Relaxed structures: Rb3Na2Br5

Biaxial strain was applied to Rb3Na2Br5 in the (001) plane. Positive strain is tensile. The atoms and the rest of the lattice relaxed, so that the only stress is the imposed one.

Rb3Na2Br5 (I4/mmm), +1.5% biaxial strain in the (001) plane, relaxed in PBE:
{"group": "I4/mmm", "cell": {"a": 4.845, "c": 32.961}, "sites": [["Br", "2b", 0, 0, 0.5], ["Br", "4e", 0, 0, 0.0997], ["Br", "4e", 0, 0, 0.3081], ["Na", "4e", 0, 0, 0.4019], ["Rb", "2a", 0, 0, 0], ["Rb", "4e", 0, 0, 0.1997]]}

Rb3Na2Br5 (I4/mmm), +3% biaxial strain in the (001) plane, relaxed in PBE:
{"group": "I4/mmm", "cell": {"a": 4.916, "c": 32.793}, "sites": [["Br", "2b", 0, 0, 0.5], ["Br", "4e", 0, 0, 0.0998], ["Br", "4e", 0, 0, 0.3081], ["Na", "4e", 0, 0, 0.402], ["Rb", "2a", 0, 0, 0], ["Rb", "4e", 0, 0, 0.1998]]}

Rb3Na2Br5 (I4/mmm), +4.5% biaxial strain in the (001) plane, relaxed in PBE:
{"group": "I4/mmm", "cell": {"a": 4.988, "c": 32.633}, "sites": [["Br", "2b", 0, 0, 0.5], ["Br", "4e", 0, 0, 0.0998], ["Br", "4e", 0, 0, 0.3083], ["Na", "4e", 0, 0, 0.4021], ["Rb", "2a", 0, 0, 0], ["Rb", "4e", 0, 0, 0.1999]]}

Rb3Na2Br5 (I4/mmm), +4.5% biaxial strain in the (001) plane, other dimensions held, relaxed in PBE:
{"group": "I4/mmm", "cell": {"a": 4.988, "c": 33.134}, "sites": [["Br", "2b", 0, 0, 0.5], ["Br", "4e", 0, 0, 0.0996], ["Br", "4e", 0, 0, 0.3082], ["Na", "4e", 0, 0, 0.4018], ["Rb", "2a", 0, 0, 0], ["Rb", "4e", 0, 0, 0.1992]]}
